RhNi7 (Fm-3m)

The starting structure is a calculated one from the Alexandria database (agm003264829).

How was it computed?
The geometry is from PBEsol (VASP, 450 eV cutoff) under symmetry constraints. Single-point runs followed with the hybrid HSE06 (our DFT code).

Computing times, on virtual CPUs of a shared AMD EPYC server
Method | k-points | One run
PBEsol (VASP) | 9×9×9 | not given
v2-sregTM (VASP) | 9×9×9 | not given
r2SCAN (our DFT code) | 9×9×9 | 54 s on 1 CPU
HSE06 (our DFT code) | 7×7×7 | 43 s on 12 CPUs
PBEsol+DMFT (w2dynamics) | 10×10×10 | not given
One run is the wall time to compute the 8-atom cell from scratch, at fixed geometry with those k-points, plus any analysis of its bands, orbitals and charges, which differs between methods. DMFT's k-points and times are for primitive cells, which can have fewer atoms, and one run covers its bands and all the iterations of its loop.

The orbital moments come from the runs for the magnetic anisotropy, which add spin-orbit coupling to each method's collinear density on a finer k-mesh than the one listed (in the first method, 11×11×11), with the spins along a cube axis. The element is Ni. Such a moment is a mean over its atoms, is positive along an atom's spin, and counts only what lies near the atom, in a way that differs between programs. In tests, PBEsol's were about right for Ni, but 25 to 40% below the measured ones for Fe and Co. HSE06 tends to make a metal's bands too wide and its moments too large, so a GGA is often nearer to measurement. Bulk RhNi7 was computed with parallel spins. At its relaxed geometry under PBEsol, one antiparallel start ends about 30 meV per magnetic atom higher, and no other order was tried.

Where are the atoms?
data_RhNi7
_symmetry_space_group_name_H-M 'Fm-3m'
_symmetry_Int_Tables_number 225
_cell_length_a 7.036
_cell_length_b 7.036
_cell_length_c 7.036
_cell_angle_alpha 90
_cell_angle_beta 90
_cell_angle_gamma 90
loop_
_atom_site_label
_atom_site_fract_x
_atom_site_fract_y
_atom_site_fract_z
Ni1 0 0 0
Ni2 0 0.25 0.25
Rh1 0 0 0.5

What does the calculation predict?
Method | Formation energy (eV/atom) | Spin moment per atom (μB) | Volume per atom (Å³) | Orbital moment of the most magnetic element (μB)
PBEsol | 0.028 | 0.66 | 10.88 | 0.048
HSE06 | n/a | 0.90 | n/a | n/a

It has no band gap in PBEsol, and the states at the Fermi level are mainly Ni d. It has none in HSE06 either. Dynamical mean-field theory (PBEsol+DMFT in w2dynamics; U = 8.5 eV and J = 0.93 eV on Ni d; U = 4.5 eV and J = 0.67 eV on Rh d) describes the paramagnet at 600 K. Such results depend on U and J. The paramagnet is a Fermi liquid. It has a mass enhancement of 2.1 and no large unscreened d moment.

What is known of its stability?
At 0 K, PBEsol finds no imaginary vibration at the zone centre. In PBEsol it is unstable against its elements.